Trigonal HfV2TaN4 from first principles

HfV2TaN4 was derived from HfTi2TaN4 (P3m1; itself made from HfN by substitution) by replacing Ti by V.

We optimised the atoms and lattice with plane-wave PBE in GPAW, keeping the symmetry. For comparison we relaxed it with the machine-learned potential PET-OMAD-S.

Computing times, on virtual CPUs of a shared server
Method | k-points | One run
PBE (GPAW) | 12×12×2 | 4.7 min on 8 CPUs
SCAN (VASP) | 12×12×2 | not given
PET-OMAD-S | n/a | under 1 s on 1 CPU
One run is the wall time to compute the 16-atom cell from scratch, at fixed geometry with those k-points, plus any analysis of its bands, orbitals and charges, which differs between methods.

The density of states is a broadened average over interpolated bands, and can be 20% or more from the value at the Fermi level itself.

The crystal is trigonal (P3m1). Its primitive cell in POSCAR format:
HfV2TaN4
1.0
0 2.5433 1.4684
0 -2.5433 1.4684
21.4768 0 0
N V Hf Ta
8 4 2 2
Direct
0 0 0.0056
0 0 0.124
0 0 0.241
0 0 0.3761
0 0 0.4922
0 0 0.6284
0 0 0.7564
0 0 0.876
0.6667 0.3333 0.1838
0.3333 0.6667 0.0657
0.6667 0.3333 0.4341
0.3333 0.6667 0.8164
0.3333 0.6667 0.3082
0.3333 0.6667 0.5599
0.6667 0.3333 0.6915
0.6667 0.3333 0.941

Formation energy (eV/atom): PBE gives −1.080, PET-OMAD-S gives −1.367
Volume per atom (Å³): PBE gives 10.03, PET-OMAD-S gives 9.64
Bulk modulus (GPa): PET-OMAD-S gives 294
Density of states within 0.4 eV of E_F (states/eV per atom): PBE gives 0.41

It has no band gap in PBE.

At 0 K, PET-OMAD-S finds no imaginary vibration in a supercell of 64 atoms.